Relaxed structures: Na2CO3

In Na2CO3, every Na atom was replaced by Li or Ag. Each began in the structure of Na2CO3, and the atoms and the lattice relaxed within its symmetry.

Na2CO3 (C2/m), relaxed in RPBE (SIESTA):
{"group": "C2/m", "cell": {"a": 9.121, "b": 5.41, "c": 6.348, "beta": 101.18}, "sites": [["C", "4i", 0.1628, 0.5, 0.2486], ["Na", "2a", 0, 0, 0], ["Na", "2c", 0, 0, 0.5], ["Na", "4i", 0.1701, 0.5, 0.749], ["O", "4i", 0.2104, 0, 0.8203], ["O", "8j", 0.0991, 0.29, 0.2834]]}

Li2CO3 (C2/m), unstable to distortion according to a learned potential, relaxed in RPBE (SIESTA):
{"group": "C2/m", "cell": {"a": 8.691, "b": 4.964, "c": 5.556, "beta": 101.58}, "sites": [["C", "4i", 0.1655, 0.5, 0.2456], ["Li", "2a", 0, 0, 0], ["Li", "2c", 0, 0, 0.5], ["Li", "4i", 0.2092, 0.5, 0.7675], ["O", "4i", 0.2028, 0, 0.8377], ["O", "8j", 0.1017, 0.2709, 0.287]]}

Ag2CO3 (C2/m), unstable to distortion according to a learned potential, relaxed in PBE (VASP):
{"group": "C2/m", "cell": {"a": 9.277, "b": 5.17, "c": 7.369, "beta": 107.8}, "sites": [["Ag", "2a", 0, 0, 0], ["Ag", "2c", 0, 0, 0.5], ["Ag", "4i", 0.1778, 0.5, 0.7606], ["C", "4i", 0.1465, 0.5, 0.2513], ["O", "4i", 0.2223, 0, 0.7785], ["O", "8j", 0.0796, 0.2826, 0.2652]]}

Ag2CO3 (C2/m), unstable to distortion according to a learned potential, relaxed in RPBE (SIESTA):
{"group": "C2/m", "cell": {"a": 9.345, "b": 5.316, "c": 7.484, "beta": 100.97}, "sites": [["Ag", "2a", 0, 0, 0], ["Ag", "2c", 0, 0, 0.5], ["Ag", "4i", 0.1716, 0.5, 0.7536], ["C", "4i", 0.1577, 0.5, 0.25], ["O", "4i", 0.206, 0, 0.7721], ["O", "8j", 0.089, 0.2859, 0.2608]]}

Ag2CO3 (C2/m), held on the lattice of Na2CO3, relaxed in PBE (VASP):
{"group": "C2/m", "cell": {"a": 8.959, "b": 5.34, "c": 6.144, "beta": 102.16}, "sites": [["Ag", "2a", 0, 0, 0], ["Ag", "2c", 0, 0, 0.5], ["Ag", "4i", 0.1657, 0.5, 0.7424], ["C", "4i", 0.1657, 0.5, 0.2479], ["O", "4i", 0.2165, 0, 0.8416], ["O", "8j", 0.1062, 0.2899, 0.2924]]}

Ag2CO3 (C2/m), held on the lattice of Na2CO3, relaxed in RPBE (SIESTA):
{"group": "C2/m", "cell": {"a": 9.121, "b": 5.411, "c": 6.347, "beta": 101.19}, "sites": [["Ag", "2a", 0, 0, 0], ["Ag", "2c", 0, 0, 0.5], ["Ag", "4i", 0.1664, 0.5, 0.7435], ["C", "4i", 0.1654, 0.5, 0.2485], ["O", "4i", 0.2115, 0, 0.8265], ["O", "8j", 0.1033, 0.2909, 0.2861]]}
